Relaxed structures: InGa3Al2N6

The amount of Ge in InGa3Al2N6 was varied, by putting it in place of one Ga atom (site 3 of 3) in cells of 36 and 24 atoms. In each cell the atoms and the lattice relaxed.

Ge substituting for Ga (site 3 of 3) in InGa3Al2N6 (Cm), 11.1% Ge, relaxed in PBE:
36
Lattice="-4.5373 -6.2671 0.0013 -7.0785 3.1237 0.0013 1.9491 0.5275 -7.4639" pbc="T T T"
N -7.095 -1.92 -6.664
N -0.855 -1.908 -6.68
N -1.701 1.217 -6.68
N -3.162 -4.217 -6.376
N -4.009 -1.085 -6.373
N -4.857 2.047 -6.376
Ga -8.861 -2.398 -5.845
Ga -2.618 -2.386 -5.843
Ga -3.464 0.74 -5.843
Al -4.792 -4.639 -5.454
Al -6.478 1.589 -5.454
Al -5.633 -1.524 -5.449
N -5.28 -3.104 -4.416
N -6.125 0.018 -4.416
N 0.137 0.037 -4.371
N -8.716 -2.359 -3.869
N -2.428 -2.347 -3.91
N -3.281 0.802 -3.91
In -7.063 -3.593 -3.304
In -7.911 -0.46 -3.304
In -1.708 -0.462 -3.304
Ge -10.268 -2.779 -2.899
Ga -4.033 -2.758 -2.914
Ga -4.873 0.348 -2.914
N -3.735 -4.421 -1.759
N -5.455 1.934 -1.759
N -4.586 -1.241 -1.723
N -6.725 -3.499 -1.172
N -7.571 -0.37 -1.172
N -1.356 -0.367 -1.176
Al -5.4 -4.829 -0.771
Al -6.222 -1.684 -0.772
Al -7.098 1.447 -0.771
Ga -3.127 -0.846 -0.367
Ga -8.491 -3.971 -0.35
Ga -9.335 -0.853 -0.35

Ge substituting for Ga (site 3 of 3) in InGa3Al2N6 (Cm), 16.7% Ge, relaxed in PBE:
24
Lattice="5.395 3.1425 -0.0048 -1.6952 6.2679 -0.0001 -1.1093 -3.6639 7.4732" pbc="T T T"
N 1.742 3.829 0.786
N 0.877 6.971 0.796
N -0.576 1.529 1.085
N -1.42 4.658 1.09
Ga 0.804 0.22 1.615
Ga -0.021 3.355 1.624
Al 3.19 4.241 2.002
Al 2.349 7.35 2.005
N 2.705 5.778 3.04
N 3.573 2.65 3.076
N 0.944 0.252 3.588
N 0.17 3.411 3.558
In 1.743 2.146 4.171
In 0.913 5.298 4.157
Ga -1.437 2.976 4.543
Ge -0.612 -0.168 4.569
N -0.322 -1.737 5.716
N -1.157 1.335 5.716
N 2.081 2.248 6.304
N 1.25 5.381 6.294
Al 3.423 0.931 6.693
Al 2.578 4.058 6.699
Ga 1.173 -1.363 7.112
Ga 0.317 1.767 7.121
